Relaxed structures: Sc2InAlN4

In Sc2InAlN4, every Al atom was replaced by Ga or Y. Each began in the structure of Sc2InAlN4, and the atoms and the lattice relaxed within its symmetry.

Sc2InAlN4 (R-3m), relaxed in optB86b-vdW (VASP):
{"group": "R-3m", "cell": {"a": 3.157, "c": 30.521}, "sites": [["Al", "3a", 0, 0, 0], ["In", "3b", 0, 0, 0.5], ["N", "6c", 0, 0, 0.1208], ["N", "6c", 0, 0, 0.3702], ["Sc", "6c", 0, 0, 0.2538]]}

Sc2InAlN4 (R-3m), relaxed in MS1 (VASP):
{"group": "R-3m", "cell": {"a": 3.162, "c": 30.623}, "sites": [["Al", "3a", 0, 0, 0], ["In", "3b", 0, 0, 0.5], ["N", "6c", 0, 0, 0.1211], ["N", "6c", 0, 0, 0.37], ["Sc", "6c", 0, 0, 0.2538]]}

Sc2InGaN4 (R-3m), relaxed in r2SCAN (VASP):
{"group": "R-3m", "cell": {"a": 3.194, "c": 30.589}, "sites": [["Ga", "3a", 0, 0, 0], ["In", "3b", 0, 0, 0.5], ["N", "6c", 0, 0, 0.1215], ["N", "6c", 0, 0, 0.3718], ["Sc", "6c", 0, 0, 0.2532]]}

Sc2InGaN4 (R-3m), relaxed in MS1 (VASP):
{"group": "R-3m", "cell": {"a": 3.201, "c": 30.581}, "sites": [["Ga", "3a", 0, 0, 0], ["In", "3b", 0, 0, 0.5], ["N", "6c", 0, 0, 0.1214], ["N", "6c", 0, 0, 0.3718], ["Sc", "6c", 0, 0, 0.2533]]}

Sc2InYN4 (R-3m), relaxed in optB86b-vdW (VASP):
{"group": "R-3m", "cell": {"a": 3.295, "c": 31.873}, "sites": [["In", "3b", 0, 0, 0.5], ["N", "6c", 0, 0, 0.1238], ["N", "6c", 0, 0, 0.3784], ["Sc", "6c", 0, 0, 0.2478], ["Y", "3a", 0, 0, 0]]}

Sc2InYN4 (R-3m), relaxed in MS1 (VASP):
{"group": "R-3m", "cell": {"a": 3.308, "c": 32.012}, "sites": [["In", "3b", 0, 0, 0.5], ["N", "6c", 0, 0, 0.1242], ["N", "6c", 0, 0, 0.3784], ["Sc", "6c", 0, 0, 0.2477], ["Y", "3a", 0, 0, 0]]}
